Relaxed structures from a DFT study of interstitial Cu in BaTiO3 (R3m)

They can include metastable forms and reference structures, such as a clean host or a free molecule. Learned potentials proposed many of the starting structures, and made any amorphous part.

A periodic cell (Ba12CuO36Ti12, charge +1), relaxed in r2SCAN:
61
Lattice="-5.6797 6.5584 -4.6628 2.8399 8.198 4.6628 5.6797 6.5584 -4.6628" pbc="T T T"
O -0.042 14.682 -6.973
O -1.385 12.259 -6.929
O 1.433 12.342 -6.928
O 1.425 17.211 -6.94
Ba 0.364 9.94 -6.833
Ti -0.028 13.069 -5.94
Ba 2.862 11.509 -4.669
Ba 2.828 21.263 -4.655
O 2.865 6.532 -4.608
O -2.813 6.58 -4.622
O -4.293 8.976 -4.571
O 1.414 9.048 -4.553
O 4.286 9.011 -4.616
O -1.387 9.067 -4.597
O 0.026 11.483 -4.587
O 4.238 13.947 -4.602
O 1.43 13.984 -4.609
O 2.889 16.378 -4.624
O 1.418 18.782 -4.558
Ti -0.035 9.848 -3.561
Ti 5.658 9.833 -3.643
Ti 2.803 14.78 -3.622
Cu 1.072 17.404 -3.193
Ba 2.802 8.2 -2.367
Ba -0.031 13.15 -2.357
O -2.749 3.267 -2.257
O -1.384 5.782 -2.285
O 1.396 5.825 -2.323
Ba -2.854 8.199 -2.341
O -0.015 8.211 -2.25
O -1.448 10.694 -2.272
O 1.417 10.709 -2.252
O 4.189 10.698 -2.332
O 2.814 13.131 -2.269
Ba 5.652 13.105 -2.335
O -1.39 15.601 -2.264
O 4.329 15.612 -2.252
O 1.421 15.666 -2.314
O -2.875 13.089 -2.234
O 2.602 3.394 -2.098
Ti -0.033 6.591 -1.265
Ti -2.882 11.454 -1.257
Ti 2.779 11.525 -1.286
Ti 5.737 16.342 -1.243
Ti -0.106 16.377 -1.179
Ba 5.433 9.668 -0.289
O 0.012 4.876 0.031
Ba 2.838 4.942 0.01
Ba -0.017 9.857 -0.015
O 1.431 12.348 0.044
Ba 2.837 14.808 -0.048
O 1.41 7.379 0.073
O 4.198 7.36 0.064
O 2.796 9.792 0.06
O -1.339 12.343 0.093
O 4.29 12.311 0.058
Ti 2.775 8.181 1.069
Ti 0.047 13.136 1.053
Ti 5.578 13.146 1.122
Ba 2.812 11.478 2.287
O 1.425 9.006 2.394

A periodic cell (Ba12CuO36Ti12, charge +3), relaxed in r2SCAN:
61
Lattice="-5.6797 6.5584 -4.6628 2.8399 8.198 4.6628 5.6797 6.5584 -4.6628" pbc="T T T"
O -1.419 12.225 -6.985
O -2.847 9.736 -6.883
O 2.849 9.832 -6.934
O 1.414 12.248 -6.945
O -0.009 14.635 -6.871
Ti 0.009 13.071 -5.905
O 2.847 6.522 -4.587
O -1.404 8.988 -4.585
O 1.404 9.023 -4.616
O 4.263 9.058 -4.569
O -0.015 11.407 -4.597
Ba 2.842 11.484 -4.648
O -1.467 13.848 -4.581
O 1.452 13.842 -4.585
O 2.799 16.312 -4.572
O -2.851 6.488 -4.549
O -4.276 9.027 -4.542
Ba -0.016 15.973 -4.38
Ti -0.006 9.802 -3.635
Ti 5.669 9.864 -3.643
Ti 2.823 14.757 -3.569
Ti -2.864 4.992 -3.487
Ti 2.823 5.069 -3.453
Ba 5.679 13.491 -2.605
Ba 2.804 18.002 -2.354
O -1.408 5.731 -2.3
O 1.42 5.705 -2.345
Ba -2.87 8.22 -2.31
O 0.014 8.158 -2.288
Ba 2.862 8.237 -2.31
O -1.5 10.657 -2.268
O 1.487 10.658 -2.27
O -2.885 13.076 -2.259
Ba -0.008 13.076 -2.301
O 2.886 13.078 -2.269
O 4.273 15.634 -2.286
O 4.386 10.707 -2.17
O 6.967 10.704 -2.165
O -1.409 15.532 -2.2
O 1.413 15.517 -2.231
Ti -0.056 6.606 -1.277
Ti 5.663 16.476 -1.257
Ti -2.736 11.547 -1.206
Ti 2.716 11.541 -1.198
Ti -0.004 16.402 -1.191
Cu 5.674 11.472 -1.103
O 0.011 4.897 0.049
Ba 2.829 4.917 0.005
O -1.431 7.391 -0.028
O 1.45 7.402 -0.008
Ba -0.008 9.882 -0.037
O 4.385 12.212 -0.02
O 6.97 12.202 -0.025
O -1.463 12.281 0.045
O 1.458 12.28 0.035
Ba 2.839 14.761 -0.028
O 2.879 9.775 0.087
Ti 2.821 8.199 1.074
Ba 2.862 11.46 2.31
O 1.404 9.084 2.39
Ba 2.82 8.219 4.646

A periodic cell (Ba12CuO36Ti12, charge +2, atomic moments summing to 0.9 μB), relaxed in r2SCAN:
61
Lattice="-5.6797 6.5584 -4.6628 2.8399 8.198 4.6628 5.6797 6.5584 -4.6628" pbc="T T T"
O -2.803 9.822 -6.97
O -0.021 14.717 -6.98
O -1.366 12.295 -6.922
O 1.444 12.372 -6.909
O 1.407 17.215 -6.942
Ba 0.356 10.015 -6.729
Ti -0.029 13.112 -5.93
Ba -0.011 6.617 -4.695
Ba 2.864 11.503 -4.66
O 2.865 6.522 -4.603
O -2.817 6.602 -4.63
O 4.298 9.014 -4.617
O -1.373 9.071 -4.562
O 0.014 11.497 -4.552
O 1.416 14.003 -4.587
O 4.21 13.98 -4.602
O 1.4 18.794 -4.559
Ba 2.824 21.27 -4.646
O 1.424 9.062 -4.527
O 2.775 16.448 -4.53
Ti 5.649 9.848 -3.641
Ti 2.802 14.694 -3.574
Ti -0.03 9.844 -3.535
Cu 1.381 17.225 -3.43
Ba 2.799 8.192 -2.37
Ba -0.057 13.142 -2.352
O -2.743 3.286 -2.261
O 1.423 5.745 -2.301
O -1.376 5.784 -2.278
Ba -2.86 8.21 -2.327
O 4.161 10.706 -2.34
O -2.886 13.089 -2.252
Ba 5.641 13.105 -2.336
O 2.798 13.158 -2.284
O -1.397 15.597 -2.264
O 1.414 15.666 -2.294
O 0.009 8.189 -2.238
O -1.472 10.677 -2.232
O 1.396 10.72 -2.234
O 4.322 15.633 -2.23
Ti -0.027 6.576 -1.268
Ti -2.896 11.468 -1.293
Ti 2.746 11.518 -1.27
Ti 5.736 16.351 -1.25
Ti -0.113 16.339 -1.165
Ba 5.316 9.684 -0.285
O 1.418 2.475 0.016
O -0.006 4.891 0.043
Ba 2.847 4.909 -0.04
Ba -0.056 9.857 0.006
O 4.275 12.319 0.046
O 1.423 12.358 0.042
O 1.393 7.364 0.074
O 4.172 7.37 0.058
O 2.746 9.801 0.056
O -1.354 12.358 0.111
Ti 2.738 8.164 1.07
Ti 0.036 13.116 1.068
Ti 5.58 13.149 1.1
Ba 2.846 11.473 2.289
O 1.414 9.006 2.396

A periodic cell (Ba12CuO36Ti12, charge +3), relaxed in r2SCAN:
61
Lattice="-5.6797 6.5584 -4.6628 2.8399 8.198 4.6628 5.6797 6.5584 -4.6628" pbc="T T T"
O -2.74 9.818 -6.962
Ba 0.058 9.842 -6.969
O 1.349 12.342 -6.898
O 2.942 9.91 -6.843
Ti -0.051 13.044 -5.907
O 4.246 9.153 -4.731
Ba -2.827 11.447 -4.681
Ba 0.045 16.372 -4.692
O -2.791 6.535 -4.565
O 2.894 6.605 -4.631
O -1.434 9.001 -4.588
O 1.341 9.071 -4.555
O -0.099 11.491 -4.61
O 1.395 14.029 -4.578
O 4.199 13.974 -4.568
O 2.828 16.418 -4.598
O 1.438 18.893 -4.62
Ba 2.479 11.692 -4.391
Ti 2.868 14.813 -3.593
Ti -0.026 9.765 -3.545
Ti 5.819 9.748 -3.447
Ba 2.852 8.231 -2.361
O 5.635 8.22 -2.354
Ba 5.675 13.08 -2.356
O 1.392 5.753 -2.285
O 4.26 5.767 -2.31
Ba -2.815 8.143 -2.288
O -0.045 8.149 -2.279
O 7.074 10.648 -2.343
O 4.206 10.682 -2.28
O -2.829 13.071 -2.278
Ba -0.004 13.126 -2.316
O -1.355 15.512 -2.296
O 4.3 15.637 -2.275
O -1.443 5.608 -2.179
O -1.472 10.651 -2.248
O 1.396 10.667 -2.22
O 2.83 13.104 -2.204
O 1.441 15.598 -2.226
Ti 0.149 6.597 -1.209
Ti -2.764 11.482 -1.229
Ti 2.867 11.462 -1.246
Ti 5.723 16.233 -1.225
Ti 0.127 16.355 -1.205
Cu -1.423 4.095 -1.131
O -0.137 4.854 -0.056
O 1.395 2.468 0.04
O 1.396 7.31 0.032
O 4.215 7.372 0.028
O 2.85 9.739 0.042
Ba 0.038 9.82 0.002
O 4.362 12.323 0.033
Ba 2.893 14.717 0.005
Ba -2.785 14.753 -0.024
O -1.38 12.285 0.069
O 1.421 12.296 0.105
Ti 0.043 13.098 1.037
Ti 2.926 8.144 1.1
Ti 5.789 13.063 1.086
Ba 3.206 11.275 2.075
O 1.41 9.017 2.372

A periodic cell (Ba12CuO36Ti12, charge +1), relaxed in r2SCAN:
61
Lattice="-5.6797 6.5584 -4.6628 2.8399 8.198 4.6628 5.6797 6.5584 -4.6628" pbc="T T T"
Ba -0.039 9.841 -6.978
O 2.782 9.793 -6.936
O -1.379 12.324 -6.896
O 1.419 12.332 -6.942
O 0.01 14.756 -6.923
O 1.472 17.239 -6.901
Ti 0.025 13.104 -5.927
Ba 2.866 11.456 -4.711
O -2.854 6.555 -4.61
O -1.344 9.049 -4.561
O 1.44 8.98 -4.593
O 4.322 9.023 -4.616
O 0.097 11.453 -4.579
O -1.402 13.954 -4.572
O 1.459 13.965 -4.602
O 4.252 13.959 -4.613
O 2.84 16.392 -4.574
O -4.25 8.983 -4.538
Ba -2.509 11.527 -4.402
Ti 0.076 9.764 -3.567
Ti 5.692 9.763 -3.596
Ti 2.833 14.731 -3.597
O 1.401 5.968 -2.455
Ba 5.691 13.084 -2.37
O -1.371 5.757 -2.271
Ba -2.828 8.205 -2.342
O -0.012 8.243 -2.251
Ba 2.885 8.189 -2.338
O 1.471 10.655 -2.284
O 4.253 10.688 -2.297
O -2.836 13.114 -2.251
Ba 0.031 13.123 -2.32
O 2.837 13.099 -2.288
O -1.426 15.612 -2.256
O 1.354 15.631 -2.272
O 4.241 15.567 -2.265
O 2.764 3.325 -2.185
O -1.42 10.699 -2.187
Cu 1.356 4.455 -1.335
Ti -0.037 6.603 -1.27
Ti 2.856 11.451 -1.312
Ti 5.6 16.32 -1.256
Ti -2.856 11.445 -1.182
Ti -0.051 16.352 -1.247
O 0.041 4.892 0.047
O 1.473 7.339 0.039
Ba -0.03 9.828 -0.033
O 2.836 9.771 0.009
Ba 5.662 9.834 -0.001
O 1.34 12.318 0.032
Ba 2.793 14.733 -0.039
O 5.707 14.727 -0.001
O -1.435 12.333 0.096
O 4.265 12.302 0.069
O 7.059 12.302 0.092
Ti 5.647 13.12 1.036
Ti 2.823 8.132 1.06
Ti -0.062 13.119 1.066
Ba 2.552 11.252 2.101
O 1.344 8.983 2.348
Ba 2.814 8.182 4.63

A periodic cell (Ba12CuO36Ti12, charge +1), relaxed in r2SCAN:
61
Lattice="-5.6797 6.5584 -4.6628 2.8399 8.198 4.6628 5.6797 6.5584 -4.6628" pbc="T T T"
Ba 0.024 9.817 -6.98
O -2.813 9.824 -6.892
O 2.855 9.842 -6.925
O -1.421 12.305 -6.894
O 1.354 12.363 -6.89
Ti -0.044 12.993 -5.816
Ba 2.824 11.498 -4.675
O 2.897 6.528 -4.588
Ba -5.655 6.572 -4.639
O 1.371 9.042 -4.591
O 4.245 9.069 -4.621
Ba -2.844 11.44 -4.624
O -0.023 11.505 -4.605
O 1.406 13.977 -4.56
O 4.218 13.985 -4.63
O 2.824 16.398 -4.558
O 1.441 18.885 -4.551
O -2.829 6.579 -4.549
O -1.423 9.017 -4.549
Ti 2.855 14.751 -3.592
Ti 0.035 9.765 -3.51
Ti 5.613 9.775 -3.542
Cu -1.191 7.397 -3.211
Ba 2.844 8.161 -2.335
O 5.583 8.274 -2.296
O 1.44 10.704 -2.282
O 4.219 10.685 -2.283
Ba 0.01 13.125 -2.324
O 2.865 13.074 -2.314
Ba 5.714 13.11 -2.336
O 4.337 15.606 -2.301
O -1.415 5.72 -2.226
O 1.378 5.779 -2.249
O 0.135 8.332 -2.183
O -1.468 10.699 -2.235
O 7.092 10.759 -2.223
O -2.827 13.142 -2.232
O -1.378 15.6 -2.243
O 1.416 15.592 -2.227
Ba -3.215 8.376 -2.135
Ti 2.836 11.414 -1.27
Ti 5.749 16.427 -1.273
Ti -2.827 11.524 -1.231
Ti 0.028 16.382 -1.244
Ti 0.054 6.465 -1.124
Ba 3.124 14.579 -0.276
Ba -0.007 9.856 0.009
Ba 5.654 9.852 0.024
O 1.348 2.519 0.098
O -0.015 4.971 0.058
O 1.441 7.381 0.106
O 4.22 7.405 0.088
O 2.835 9.829 0.053
O -1.38 12.339 0.094
O 1.413 12.342 0.06
O 4.341 12.283 0.083
Ti 2.852 8.192 1.095
Ti 0.032 13.115 1.074
Ti 5.746 13.092 1.101
Ba 2.876 11.488 2.316
O 1.43 9.065 2.404

A periodic cell (Ba12CuO36Ti12, charge +1), relaxed in r2SCAN:
61
Lattice="-5.6797 6.5584 -4.6628 2.8399 8.198 4.6628 5.6797 6.5584 -4.6628" pbc="T T T"
Ba 0.033 9.84 -6.988
O -2.776 9.803 -6.946
O 2.882 9.862 -6.881
O 1.35 12.343 -6.91
O -0.003 14.778 -6.934
O 1.445 17.203 -6.907
Ti -0.064 13.065 -5.908
Ba -2.838 11.426 -4.687
Ba 0.041 16.369 -4.689
O -2.81 6.536 -4.587
O 2.852 6.543 -4.628
O -1.416 9.011 -4.583
O 1.364 9.066 -4.579
O -0.092 11.509 -4.624
O 1.413 14.024 -4.567
O 4.21 13.967 -4.585
O 2.852 16.406 -4.583
O 1.437 18.887 -4.613
O 4.278 8.925 -4.543
Ba 2.468 11.658 -4.489
Ti 2.861 14.794 -3.58
Ti -0.034 9.727 -3.528
Ti 5.737 9.74 -3.49
Ba 2.824 8.2 -2.361
Ba 5.676 13.104 -2.355
O 1.377 5.745 -2.287
O 4.249 5.774 -2.309
Ba -2.837 8.147 -2.318
O -0.012 8.194 -2.282
O -1.454 10.663 -2.256
O 1.413 10.685 -2.252
O 4.22 10.682 -2.317
O -2.835 13.089 -2.289
Ba -0.027 13.118 -2.323
O 2.831 13.102 -2.25
O -1.332 15.553 -2.269
O 4.31 15.614 -2.258
O -1.42 5.743 -2.248
O 1.446 15.593 -2.238
Ti -2.825 11.452 -1.258
Ti 2.863 11.456 -1.284
Ti 5.727 16.362 -1.264
Ti 0.029 6.48 -1.232
Ti 0.071 16.348 -1.244
Cu -1.218 4.026 -0.891
O 1.441 7.394 0.038
O 4.222 7.38 0.033
Ba 0.016 9.825 -0.011
O 2.865 9.771 -0.003
O 4.343 12.305 0.002
Ba -2.793 14.746 -0.033
Ba 2.869 14.721 -0.007
O 1.385 2.48 0.068
O 0.114 5 0.112
O -1.363 12.303 0.081
O 1.425 12.3 0.083
Ti 2.833 8.117 1.041
Ti 5.758 13.123 1.037
Ti 0.043 13.081 1.072
Ba 3.144 11.287 2.03
O 1.419 9.043 2.372

A periodic cell (Ba26CuO78Ti26, charge +1), relaxed in r2SCAN:
131
Lattice="-2.8399 11.4772 -4.6628 -8.5196 -1.6396 -9.3255 -5.6797 6.5584 9.3255" pbc="T T T"
O -9.864 4.126 -11.543
O -9.923 9.074 -11.533
Ba -10.983 6.684 -11.445
Ti -11.368 9.853 -10.551
Ba -8.481 8.21 -9.291
O -8.493 3.24 -9.234
O -9.941 5.757 -9.177
O -11.336 8.183 -9.2
O -12.802 10.672 -9.224
O -9.913 10.688 -9.216
O -7.123 10.661 -9.21
O -14.208 13.082 -9.231
Ti -8.517 1.603 -8.245
Ti -11.373 6.551 -8.196
Ti -8.518 11.475 -8.236
O -5.689 4.809 -6.963
Ba -8.552 4.884 -7.016
Ba -11.371 9.844 -6.991
Ba -5.689 9.817 -6.971
O -8.53 -0.022 -6.899
O -7.077 2.421 -6.908
O -9.969 2.473 -6.9
O -11.368 4.892 -6.882
O -12.804 7.391 -6.884
O -9.942 7.396 -6.874
O -7.171 7.386 -6.947
O -8.535 9.812 -6.889
O -12.756 12.312 -6.899
O -9.958 12.323 -6.902
Ti -5.689 3.19 -5.928
Ti -11.37 3.26 -5.91
Ti -8.573 8.206 -5.909
Ti -11.36 13.115 -5.919
Ba -5.926 6.344 -4.94
Ba -8.529 1.625 -4.658
Ba -14.197 11.475 -4.656
Ba -8.531 11.485 -4.667
O -5.668 1.616 -4.579
O -9.948 4.085 -4.56
O -7.166 4.063 -4.576
O -4.236 4.115 -4.583
Ba -11.38 6.546 -4.647
O -8.556 6.495 -4.571
O -12.753 9.026 -4.563
O -9.953 9.019 -4.57
O -7.07 9.009 -4.558
O -11.353 11.443 -4.571
O -5.675 11.427 -4.562
Ba -2.845 11.436 -4.636
O -12.767 13.951 -4.577
O -9.9 13.96 -4.572
O -4.265 8.951 -4.514
O -15.55 13.952 -4.531
Ti -8.585 4.875 -3.568
Ti -2.853 4.919 -3.592
Ti -11.363 9.828 -3.584
Ti -14.14 14.764 -3.589
Ti -5.758 9.866 -3.531
Cu -4.59 7.523 -3.179
Ba -11.388 3.256 -2.317
Ba -5.68 3.29 -2.337
O -4.259 5.788 -2.256
Ba -14.202 8.181 -2.328
Ba -8.555 8.177 -2.332
O -7.113 10.711 -2.267
Ba -11.338 13.116 -2.346
Ba -5.678 13.121 -2.325
O -4.238 0.835 -2.228
O -8.527 3.258 -2.24
O -2.847 3.263 -2.232
O -12.764 5.727 -2.223
O -9.966 5.726 -2.24
O -7.063 5.755 -2.224
O -11.364 8.146 -2.237
O -12.757 10.638 -2.237
O -9.897 10.665 -2.24
O -4.211 10.655 -2.216
O -14.096 13.081 -2.21
O -8.52 13.1 -2.239
O -12.734 15.591 -2.238
O -5.895 8.283 -2.056
Ti -2.843 1.645 -1.25
Ti -11.373 6.534 -1.246
Ti -14.121 11.418 -1.227
Ti -8.527 11.479 -1.248
Ti -5.763 6.539 -1.149
Ba -8.52 4.909 0.008
Ba -2.831 4.934 -0.007
Ba -11.336 9.803 -0.002
Ba -5.67 9.854 0.043
Ba -8.52 14.754 0.009
O -4.277 2.474 0.101
O -1.397 2.464 0.093
O -11.336 4.893 0.091
O -5.666 4.91 0.085
O -7.117 7.331 0.148
O -12.803 7.362 0.095
O -9.903 7.379 0.099
O -4.221 7.406 0.106
O -8.5 9.789 0.089
O -12.734 12.276 0.082
O -9.946 12.295 0.073
O -7.079 12.306 0.096
O -11.349 14.709 0.083
Ti -11.35 13.097 1.039
Ti -5.671 3.268 1.09
Ti -8.527 8.185 1.098
Ti -5.693 13.113 1.088
Ba -11.351 6.525 2.335
Ba -8.521 11.456 2.329
O -7.109 4.118 2.424
O -4.241 4.108 2.426
O -8.516 6.529 2.448
Ba -5.674 6.558 2.365
O -9.953 8.991 2.418
O -7.077 9.029 2.439
O -5.684 11.451 2.441
O -9.933 13.911 2.424
O -7.131 13.938 2.43
O -8.549 16.343 2.466
Ti -8.501 4.919 3.416
Ti -5.69 9.838 3.427
Ti -8.547 14.712 3.431
Ba -8.514 8.188 4.677
O -7.086 5.736 4.777
O -4.3 5.734 4.777
O -5.687 8.158 4.774
O -7.122 10.665 4.767
O -8.487 13.088 4.75
Ti -5.691 6.544 5.763
O -7.129 7.385 7.102

A periodic cell (Ba26CuO78Ti26, charge +3), relaxed in r2SCAN:
131
Lattice="-2.8399 11.4772 -4.6628 -8.5196 -1.6396 -9.3255 -5.6797 6.5584 9.3255" pbc="T T T"
O -9.971 9.036 -11.541
O -9.938 3.948 -11.442
Ti -11.355 9.758 -10.526
O -8.645 3.21 -9.303
Ba -8.503 8.195 -9.297
O -10.008 5.772 -9.185
O -11.351 8.232 -9.237
O -12.794 10.684 -9.23
O -9.904 10.691 -9.234
O -7.109 10.666 -9.206
O -14.19 13.089 -9.192
Ti -11.349 6.61 -8.196
Ti -8.521 11.475 -8.245
Ti -8.372 1.548 -8.052
O -8.543 0.018 -6.952
Ba -8.539 4.913 -6.959
Ba -5.667 9.802 -6.978
Ba -11.341 9.856 -6.974
O -9.985 2.487 -6.856
O -7.119 2.47 -6.941
O -5.68 4.861 -6.859
O -12.785 7.419 -6.902
O -9.916 7.416 -6.891
O -7.121 7.369 -6.884
O -8.489 9.819 -6.891
O -12.739 12.297 -6.872
O -9.933 12.309 -6.883
O -11.38 4.922 -6.823
Ti -5.626 3.28 -5.852
Ti -8.502 8.205 -5.91
Ti -11.329 13.114 -5.9
Ti -11.341 3.258 -5.82
Ba -11.303 6.536 -4.666
Ba -8.513 1.639 -4.615
O -5.679 1.619 -4.566
O -8.504 6.521 -4.559
Ba -5.673 6.542 -4.64
O -12.68 9.042 -4.609
O -9.908 9.042 -4.562
O -7.041 9.054 -4.564
Ba -14.155 11.456 -4.642
Ba -8.486 11.476 -4.649
O -5.631 11.53 -4.575
Ba -16.99 16.373 -4.648
O -9.906 4.105 -4.533
O -7.104 4.094 -4.549
O -4.218 4.069 -4.525
O -4.273 9.033 -4.541
O -11.318 11.454 -4.55
O -15.601 13.932 -4.549
O -12.804 13.929 -4.533
O -9.932 13.93 -4.541
Ti -8.493 4.907 -3.565
Ti -2.804 4.897 -3.591
Ti -11.269 9.864 -3.585
Ti -14.174 14.744 -3.569
Ti -5.654 9.753 -3.527
Ba -13.831 7.99 -2.588
Ba -11.326 3.256 -2.297
Ba -5.66 3.283 -2.274
Ba -8.511 8.195 -2.324
O -5.685 8.219 -2.252
Ba -2.828 8.165 -2.278
Ba -11.337 13.112 -2.3
Ba -5.687 13.141 -2.298
O -4.189 0.892 -2.234
O -8.487 3.244 -2.211
O -12.681 5.7 -2.208
O -9.907 5.721 -2.204
O -7.076 5.771 -2.234
O -4.309 5.774 -2.177
O -11.277 8.13 -2.217
O -12.794 10.649 -2.222
O -9.91 10.664 -2.23
O -7.118 10.691 -2.23
O -4.222 10.683 -2.228
O -14.231 13.029 -2.223
O -8.534 13.092 -2.217
O -12.764 15.558 -2.203
O -2.711 3.342 -2.114
Ti -2.803 1.485 -1.17
Ti -11.26 6.508 -1.217
Ti -5.717 6.553 -1.233
Ti -14.053 11.523 -1.163
Ti -8.496 11.459 -1.235
Cu -1.397 4.08 -1.057
O -1.414 2.596 0.024
Ba -8.499 4.9 0.036
Ba -11.325 9.806 0.014
Ba -5.682 9.846 0.013
Ba -8.507 14.729 0.023
O -4.311 2.507 0.144
O -11.338 4.875 0.126
O -5.765 4.915 0.136
O -12.803 7.393 0.119
O -9.909 7.371 0.126
O -7.131 7.41 0.097
O -4.275 7.48 0.137
O -8.527 9.81 0.103
O -12.805 12.225 0.102
O -9.985 12.287 0.128
O -7.074 12.312 0.103
O -11.373 14.678 0.134
Ba -3.213 5.135 0.344
Ti -5.72 3.228 1.135
Ti -8.498 8.193 1.093
Ti -5.657 13.104 1.093
Ti -11.296 13.123 1.156
Ba -8.499 11.464 2.334
Ba -11.313 6.525 2.367
Ba -5.719 6.575 2.393
O -7.07 9.034 2.425
O -5.678 11.452 2.425
O -9.926 13.907 2.448
O -7.141 4.086 2.467
O -4.264 4.121 2.51
O -8.511 6.516 2.456
O -9.973 9.026 2.454
O -7.125 13.931 2.463
O -8.518 16.342 2.451
Ti -8.518 4.904 3.436
Ti -5.654 9.845 3.382
Ti -8.472 14.755 3.441
O -5.648 8.098 4.721
Ba -8.483 8.168 4.683
O -7.063 5.707 4.785
O -4.264 5.708 4.812
O -7.094 10.65 4.775
O -8.482 13.064 4.824
Ti -5.655 6.485 5.756
O -7.089 7.388 7.1

A periodic cell (Ba26CuO78Ti26, charge +2, atomic moments summing to 0.9 μB), relaxed in r2SCAN:
131
Lattice="-2.8399 11.4772 -4.6628 -8.5196 -1.6396 -9.3255 -5.6797 6.5584 9.3255" pbc="T T T"
O -9.879 4.139 -11.528
O -9.923 9.105 -11.518
Ba -10.994 6.762 -11.342
Ti -11.371 9.892 -10.542
Ba -8.478 8.226 -9.28
O -8.504 3.25 -9.225
O -9.941 5.772 -9.153
O -11.347 8.204 -9.166
O -12.81 10.687 -9.219
O -9.927 10.708 -9.211
O -7.13 10.677 -9.214
Ti -8.523 1.613 -8.24
Ti -11.377 6.56 -8.164
Ti -8.532 11.487 -8.238
Ba -8.566 4.89 -7.01
Ba -5.704 9.822 -6.979
Ba -11.385 9.86 -6.981
O -8.533 0.005 -6.893
O -7.082 2.434 -6.904
O -9.984 2.48 -6.892
O -5.696 4.823 -6.947
O -11.376 4.902 -6.864
O -12.816 7.398 -6.871
O -9.962 7.412 -6.859
O -7.196 7.402 -6.945
O -8.548 9.831 -6.891
O -12.775 12.318 -6.887
O -9.971 12.333 -6.894
Ti -5.702 3.2 -5.925
Ti -11.382 3.266 -5.9
Ti -8.599 8.231 -5.907
Ti -11.383 13.113 -5.91
Ba -6.029 6.356 -4.924
Ba -8.548 11.492 -4.663
Ba -8.542 1.641 -4.65
O -5.676 1.628 -4.574
O -7.191 4.066 -4.567
O -4.247 4.118 -4.563
O -8.593 6.501 -4.556
Ba -11.39 6.557 -4.632
O -12.769 9.038 -4.556
O -9.963 9.036 -4.565
O -7.083 9.026 -4.559
O -5.677 11.431 -4.565
Ba -14.223 11.489 -4.63
O -11.368 11.455 -4.56
Ba -2.845 11.451 -4.625
O -12.78 13.957 -4.569
O -9.971 4.085 -4.546
O -4.28 8.954 -4.495
O -15.571 13.965 -4.514
Ti -8.619 4.868 -3.552
Ti -11.379 9.834 -3.577
Ti -14.155 14.768 -3.581
Ti -2.861 4.832 -3.541
Ti -5.773 9.876 -3.533
Cu -4.305 7.368 -3.391
Ba -11.402 3.26 -2.307
Ba -5.709 3.28 -2.332
Ba -14.198 8.189 -2.316
Ba -8.54 8.176 -2.333
O -5.638 8.169 -2.251
Ba -11.349 13.12 -2.338
Ba -5.681 13.127 -2.318
O -4.24 0.854 -2.22
O -8.545 3.264 -2.23
O -2.856 3.295 -2.241
O -12.773 5.74 -2.219
O -9.974 5.727 -2.228
O -7.067 5.76 -2.217
O -4.268 5.808 -2.25
O -11.359 8.156 -2.233
O -12.767 10.648 -2.228
O -7.092 10.643 -2.244
O -9.891 10.668 -2.232
O -4.206 10.69 -2.208
O -14.109 13.097 -2.2
O -8.503 13.086 -2.246
O -12.731 15.602 -2.235
Ti -2.846 1.636 -1.236
Ti -11.382 6.54 -1.24
Ti -14.138 11.428 -1.22
Ti -8.534 11.476 -1.232
Ti -5.775 6.507 -1.127
Ba -8.533 4.911 0.016
Ba -2.828 4.948 0.014
Ba -11.348 9.812 0.002
Ba -5.659 9.838 0.012
Ba -8.527 14.757 0.007
O -7.062 2.495 0.101
O -4.28 2.487 0.103
O -1.407 2.474 0.095
O -11.344 4.903 0.097
O -5.66 4.93 0.064
O -12.809 7.373 0.098
O -9.893 7.391 0.099
O -7.086 7.39 0.07
O -4.217 7.414 0.13
O -8.507 9.804 0.098
O -12.736 12.285 0.091
O -9.946 12.3 0.075
O -7.084 12.302 0.098
O -11.351 14.717 0.086
O -5.711 14.726 0.108
Ti -11.357 13.104 1.046
Ti -5.673 3.26 1.1
Ti -8.537 8.206 1.103
Ti -5.699 13.108 1.088
Ba -11.35 6.537 2.337
Ba -8.54 11.467 2.345
O -7.104 4.119 2.423
O -4.253 4.117 2.426
O -8.499 6.536 2.423
Ba -5.681 6.564 2.364
O -9.955 9.001 2.418
O -7.083 9.035 2.434
O -5.695 11.457 2.438
O -9.952 13.926 2.44
O -7.159 13.932 2.462
O -8.563 16.357 2.471
Ti -8.502 4.922 3.412
Ti -5.692 9.844 3.417
Ti -8.557 14.739 3.411
Ba -8.525 8.173 4.667
O -7.093 5.746 4.779
O -4.315 5.746 4.781
O -5.708 8.174 4.78
O -7.15 10.705 4.766
O -8.593 13.147 4.837
Ti -5.7 6.558 5.758
O -7.145 7.402 7.109
